Relaxed structures: ZnO

In ZnO, every O atom was replaced by S, Se or Te. Each began in the structure of ZnO, and the atoms and the lattice relaxed within its symmetry.

ZnO (P63mc), relaxed in LDA (VASP):
{"group": "P6_3mc", "cell": {"a": 3.198, "c": 5.167}, "sites": [["O", "2b", "1/3", "2/3", 0.1206], ["Zn", "2b", "1/3", "2/3", 0.4991]]}

ZnS (P63mc), relaxed in LDA (VASP):
{"group": "P6_3mc", "cell": {"a": 3.745, "c": 6.154}, "sites": [["S", "2b", "1/3", "2/3", 0.1229], ["Zn", "2b", "1/3", "2/3", 0.4968]]}

ZnSe (P63mc), relaxed in LDA (VASP):
{"group": "P6_3mc", "cell": {"a": 3.938, "c": 6.476}, "sites": [["Se", "2b", "1/3", "2/3", 0.123], ["Zn", "2b", "1/3", "2/3", 0.4967]]}

ZnTe (P63mc), relaxed in LDA (VASP):
{"group": "P6_3mc", "cell": {"a": 4.236, "c": 6.979}, "sites": [["Te", "2b", "1/3", "2/3", 0.1232], ["Zn", "2b", "1/3", "2/3", 0.4965]]}
